Relaxed structures: SiC

A uniaxial stress strained SiC along [0001]. Positive strain is tensile. The atoms and the rest of the lattice relaxed, so that the only stress is the imposed one.

SiC (P63mc), relaxed in revPBE (GPAW):
{"group": "P6_3mc", "cell": {"a": 3.11, "c": 5.105}, "sites": [["C", "2b", "1/3", "2/3", 0.8754], ["Si", "2b", "1/3", "2/3", 0.4996]]}

SiC (P63mc), -2.4% uniaxial strain along [0001], relaxed in PBEsol (VASP):
{"group": "P6_3mc", "cell": {"a": 3.085, "c": 4.929}, "sites": [["C", "2b", "1/3", "2/3", 0.8771], ["Si", "2b", "1/3", "2/3", 0.4979]]}

SiC (P63mc), -2.4% uniaxial strain along [0001], relaxed in revPBE (GPAW):
{"group": "P6_3mc", "cell": {"a": 3.117, "c": 4.982}, "sites": [["C", "2b", "1/3", "2/3", 0.8769], ["Si", "2b", "1/3", "2/3", 0.4981]]}

SiC (P63mc), -2.4% uniaxial strain along [0001], relaxed in LDA (CP2K):
{"group": "P6_3mc", "cell": {"a": 3.056, "c": 4.89}, "sites": [["C", "2b", "1/3", "2/3", 0.8768], ["Si", "2b", "1/3", "2/3", 0.4982]]}

SiC (P63mc), -1.2% uniaxial strain along [0001], relaxed in PBEsol (VASP):
{"group": "P6_3mc", "cell": {"a": 3.081, "c": 4.99}, "sites": [["C", "2b", "1/3", "2/3", 0.8762], ["Si", "2b", "1/3", "2/3", 0.4988]]}

SiC (P63mc), -1.2% uniaxial strain along [0001], relaxed in revPBE (GPAW):
{"group": "P6_3mc", "cell": {"a": 3.113, "c": 5.043}, "sites": [["C", "2b", "1/3", "2/3", 0.8761], ["Si", "2b", "1/3", "2/3", 0.4989]]}

SiC (P63mc), -1.2% uniaxial strain along [0001], relaxed in LDA (CP2K):
{"group": "P6_3mc", "cell": {"a": 3.052, "c": 4.95}, "sites": [["C", "2b", "1/3", "2/3", 0.876], ["Si", "2b", "1/3", "2/3", 0.499]]}

SiC (P63mc), +1.2% uniaxial strain along [0001], relaxed in PBEsol (VASP):
{"group": "P6_3mc", "cell": {"a": 3.074, "c": 5.111}, "sites": [["C", "2b", "1/3", "2/3", 0.8748], ["Si", "2b", "1/3", "2/3", 0.5002]]}

SiC (P63mc), +1.2% uniaxial strain along [0001], relaxed in revPBE (GPAW):
{"group": "P6_3mc", "cell": {"a": 3.107, "c": 5.166}, "sites": [["C", "2b", "1/3", "2/3", 0.8748], ["Si", "2b", "1/3", "2/3", 0.5002]]}

SiC (P63mc), +1.2% uniaxial strain along [0001], relaxed in LDA (CP2K):
{"group": "P6_3mc", "cell": {"a": 3.046, "c": 5.071}, "sites": [["C", "2b", "1/3", "2/3", 0.8747], ["Si", "2b", "1/3", "2/3", 0.5003]]}

SiC (P63mc), +2.4% uniaxial strain along [0001], relaxed in PBEsol (VASP):
{"group": "P6_3mc", "cell": {"a": 3.072, "c": 5.172}, "sites": [["C", "2b", "1/3", "2/3", 0.8742], ["Si", "2b", "1/3", "2/3", 0.5008]]}

SiC (P63mc), +2.4% uniaxial strain along [0001], relaxed in revPBE (GPAW):
{"group": "P6_3mc", "cell": {"a": 3.105, "c": 5.227}, "sites": [["C", "2b", "1/3", "2/3", 0.8744], ["Si", "2b", "1/3", "2/3", 0.5006]]}

SiC (P63mc), +2.4% uniaxial strain along [0001], relaxed in LDA (CP2K):
{"group": "P6_3mc", "cell": {"a": 3.044, "c": 5.131}, "sites": [["C", "2b", "1/3", "2/3", 0.8742], ["Si", "2b", "1/3", "2/3", 0.5008]]}

SiC (P63mc), +2.4% uniaxial strain along [0001], other dimensions held, relaxed in PBEsol (VASP):
{"group": "P6_3mc", "cell": {"a": 3.078, "c": 5.172}, "sites": [["C", "2b", "1/3", "2/3", 0.8743], ["Si", "2b", "1/3", "2/3", 0.5007]]}

SiC (P63mc), +2.4% uniaxial strain along [0001], other dimensions held, relaxed in revPBE (GPAW):
{"group": "P6_3mc", "cell": {"a": 3.11, "c": 5.227}, "sites": [["C", "2b", "1/3", "2/3", 0.8745], ["Si", "2b", "1/3", "2/3", 0.5005]]}

SiC (P63mc), +2.4% uniaxial strain along [0001], other dimensions held, relaxed in LDA (CP2K):
{"group": "P6_3mc", "cell": {"a": 3.049, "c": 5.131}, "sites": [["C", "2b", "1/3", "2/3", 0.8743], ["Si", "2b", "1/3", "2/3", 0.5007]]}
